Computed properties of NaAgPtF6 (P312)

This crystal was derived from RbAgPtF6 (P312) by replacing Rb by Na.

How was it computed?
We optimised the atoms and lattice with plane-wave r2SCAN in our DFT code, keeping the symmetry. We then ran the hybrid HSE06 (VASP) on the result. For comparison we relaxed it with PBEsol (our DFT code).

Computing times, on virtual CPUs of a shared AMD EPYC server
Method | k-points | One run
r2SCAN (our DFT code) | 5×5×5 | 28 s on 1 CPU
PBEsol (our DFT code) | 5×5×5 | 21 s on 1 CPU
r2SCAN+D3(BJ)-ATM (our DFT code) | 5×5×5 | 60 s on 1 CPU
r2SCAN-L (VASP) | 5×5×5 | not given
HSE06 (VASP) | 3×3×3 | not given
DD-PBE0 (VASP) | 3×3×3 | not given
One run is the wall time to compute the 9-atom cell from scratch, at fixed geometry with those k-points, plus any analysis of its bands, orbitals and charges, which differs between methods. One run of DD-PBE0 (VASP) leaves out the run for its permittivity.

Spin-orbit coupling is left out of the properties listed below, though the crystal holds Pt.

Where are the atoms?
The crystal is trigonal, P312 (No. 149), with a = 5.855 Å, c = 4.536 Å. Its sites are F 6l (0.3838, 0.3265, 0.266); Na 1a (0, 0, 0); Ag 1d (1/3, 2/3, 1/2); Pt 1f (2/3, 1/3, 1/2). Na has 6 F at 2.42 Å; Ag has 6 F at 2.40 Å; Pt has 6 F at 1.95 Å.

What does the calculation predict?
Property | r2SCAN | HSE06 | PBEsol
Band gap (eV) | 2.18 | 3.66 | 1.87
Formation energy (eV/atom) | −1.838 | n/a | −1.616
Volume per atom (Å³) | 14.96 | n/a | 15.31
Bulk modulus (GPa) | n/a | n/a | 26
Long-wavelength refractive index | 1.59 | n/a | 1.64
Shear modulus (GPa) | n/a | n/a | 8

In r2SCAN the gap is indirect; the valence edge is mainly Ag d and F p; the conduction edge is mainly Pt d and F p. The hybrid DD-PBE0 in the program VASP disagrees on the band gap, giving 6.03 eV. LDA in the program VASP disagrees on the volume per atom, giving 13.58 Å³.

What is known of its stability?
At 0 K, r2SCAN finds it unstable, with imaginary vibration at the zone centre (down to 35i cm⁻¹).